Relaxed structures: CaZrO3

In CaZrO3, every Ca atom was replaced by Zn or Cd. Each began in the structure of CaZrO3, and the atoms and the lattice relaxed within its symmetry.

CaZrO3 (Pnma), relaxed in r2SCAN+D3(BJ)-ATM:
{"group": "Pnma", "cell": {"a": 5.759, "b": 7.993, "c": 5.565}, "sites": [["Ca", "4c", 0.0521, 0.25, 0.4861], ["O", "4c", 0.042, 0.75, 0.1086], ["O", "8d", 0.1998, 0.5576, 0.6971], ["Zr", "4a", 0, 0, 0]]}

ZnZrO3 (Pnma), relaxed in r2SCAN+D3(BJ)-ATM:
{"group": "Pnma", "cell": {"a": 5.397, "b": 7.913, "c": 5.333}, "sites": [["O", "4c", 0.0952, 0.75, 0.1264], ["O", "8d", 0.168, 0.5716, 0.6636], ["Zn", "4c", 0.026, 0.25, 0.5108], ["Zr", "4a", 0, 0, 0]]}

CdZrO3 (Pnma), relaxed in r2SCAN+D3(BJ)-ATM:
{"group": "Pnma", "cell": {"a": 5.682, "b": 8.015, "c": 5.513}, "sites": [["Cd", "4c", 0.0466, 0.25, 0.4902], ["O", "4c", 0.0528, 0.75, 0.1123], ["O", "8d", 0.1911, 0.5602, 0.6871], ["Zr", "4a", 0, 0, 0]]}

CdZrO3 (Pnma), held on the lattice of CaZrO3, relaxed in r2SCAN:
{"group": "Pnma", "cell": {"a": 5.771, "b": 8.013, "c": 5.579}, "sites": [["Cd", "4c", 0.0436, 0.25, 0.4904], ["O", "4c", 0.0516, 0.75, 0.113], ["O", "8d", 0.1939, 0.5595, 0.6902], ["Zr", "4a", 0, 0, 0]]}

CdZrO3 (Pnma), held on the lattice of CaZrO3, relaxed in r2SCAN+D3(BJ)-ATM:
{"group": "Pnma", "cell": {"a": 5.759, "b": 7.993, "c": 5.565}, "sites": [["Cd", "4c", 0.0447, 0.25, 0.49], ["O", "4c", 0.0519, 0.75, 0.1136], ["O", "8d", 0.1937, 0.5598, 0.6899], ["Zr", "4a", 0, 0, 0]]}
